Relaxed structures: CaCdSn

Shear strain was applied to CaCdSn between [11-20] and [1-100]. The strain is the decrease of the right angle between them, in hundredths of a radian. Indices refer to the conventional cell of the ordered crystal (P-62m). Only the atoms relaxed in the strained cells.

CaCdSn (P-62m), relaxed in LDA (GPAW):
{"group": "P-62m", "cell": {"a": 7.452, "c": 4.565}, "sites": [["Ca", "3f", 0, 0.5735, 0], ["Cd", "3g", 0, 0.2508, 0.5], ["Sn", "1a", 0, 0, 0], ["Sn", "2d", "1/3", "2/3", 0.5]]}

CaCdSn (P-62m), +1.12% shear strain between [11-20] and [1-100], relaxed in LDA (GPAW):
{"group": "Pm", "cell": {"a": 7.417, "b": 4.564, "c": 7.453, "beta": 119.52}, "sites": [["Ca", "1a", 0.4255, 0, 0.4258], ["Ca", "1a", 0.5726, 0, 0.9997], ["Ca", "1a", 0.9994, 0, 0.5732], ["Cd", "1b", 0.002, 0.5, 0.2517], ["Cd", "1b", 0.2509, 0.5, 0.001], ["Cd", "1b", 0.7495, 0.5, 0.7485], ["Sn", "1a", 0.0003, 0, 0.0002], ["Sn", "1b", 0.3333, 0.5, 0.6671], ["Sn", "1b", 0.6666, 0.5, 0.3328]]}

CaCdSn (P-62m), +2.25% shear strain between [11-20] and [1-100], relaxed in LDA (GPAW):
{"group": "Pm", "cell": {"a": 7.38, "b": 4.564, "c": 7.453, "beta": 119.03}, "sites": [["Ca", "1a", 0.4246, 0, 0.4252], ["Ca", "1a", 0.5717, 0, 0.9994], ["Ca", "1a", 0.9988, 0, 0.5729], ["Cd", "1b", 0.0039, 0.5, 0.2528], ["Cd", "1b", 0.251, 0.5, 0.0018], ["Cd", "1b", 0.7498, 0.5, 0.7477], ["Sn", "1a", 0.0006, 0, 0.0004], ["Sn", "1b", 0.3333, 0.5, 0.6675], ["Sn", "1b", 0.6664, 0.5, 0.3324]]}

CaCdSn (P-62m), +3.38% shear strain between [11-20] and [1-100], relaxed in LDA (GPAW):
{"group": "Pm", "cell": {"a": 7.344, "b": 4.564, "c": 7.454, "beta": 118.54}, "sites": [["Ca", "1a", 0.4236, 0, 0.4246], ["Ca", "1a", 0.5708, 0, 0.999], ["Ca", "1a", 0.9981, 0, 0.5726], ["Cd", "1b", 0.0057, 0.5, 0.2537], ["Cd", "1b", 0.2512, 0.5, 0.0026], ["Cd", "1b", 0.7501, 0.5, 0.7471], ["Sn", "1a", 0.0009, 0, 0.0006], ["Sn", "1b", 0.3332, 0.5, 0.6679], ["Sn", "1b", 0.6662, 0.5, 0.3319]]}
